Computed properties of TaMo5N6 (P-6m2)

This crystal was built from NbW5N6 (P-6m2; itself made from WN by substitution) by replacing Nb by Ta, then replacing W by Mo.

How was it computed?
Structure relaxed by PBE in the program GPAW. Relaxed separately: the machine-learned potential PET-OMat-S.

Computing times, on virtual CPUs of a shared server
Method | k-points | One run
PBE (GPAW) | 12×12×2 | 2.5 min on 8 CPUs
LAK (VASP) | 12×12×2 | not given
PET-OMat-S | n/a | under 1 s on 1 CPU
One run is the wall time to compute the 12-atom cell from scratch, at fixed geometry with those k-points, plus any analysis of its bands, orbitals and charges, which differs between methods.

The density of states is a broadened average over interpolated bands, and can be 20% or more from the value at the Fermi level itself.

Where are the atoms?
The crystal is hexagonal (P-6m2). Its primitive cell in POSCAR format:
TaMo5N6
1.0
-1.4441 2.5013 0
-1.4441 -2.5013 0
0 0 17.0981
N Ta Mo
6 1 5
Direct
0.6667 0.3333 0.7503
0.6667 0.3333 0.9168
0.6667 0.3333 0.0832
0.6667 0.3333 0.2497
0.6667 0.3333 0.4158
0.6667 0.3333 0.5842
0 0 0.5
0 0 0.8341
0 0 0
0 0 0.1659
0 0 0.3313
0 0 0.6687

What is known of its stability?
At 0 K, PET-OMat-S finds no imaginary vibration in a supercell of 48 atoms.

What does the calculation predict?
Property | PBE | PET-OMat-S
Formation energy (eV/atom) | −0.436 | −0.523
Volume per atom (Å³) | 10.29 | 10.31
Bulk modulus (GPa) | n/a | 348
Density of states within 0.4 eV of E_F (states/eV per atom) | 0.52 | n/a

It has no band gap in PBE, and the states at the Fermi level are mainly Mo d.